Relaxed structures: HfNbN2

In HfNbN2, every Nb atom was replaced by Zr, Ta or W. Each began in the structure of HfNbN2, and the atoms and the lattice relaxed within its symmetry.

HfZrN2 (P-6m2), held on the lattice of HfNbN2, relaxed in PBEsol (Quantum ESPRESSO):
{"group": "P-6m2", "cell": {"a": 3.023, "c": 5.496}, "sites": [["Hf", "1c", "1/3", "2/3", 0], ["N", "2g", 0, 0, 0.2463], ["Zr", "1f", "2/3", "1/3", 0.5]]}
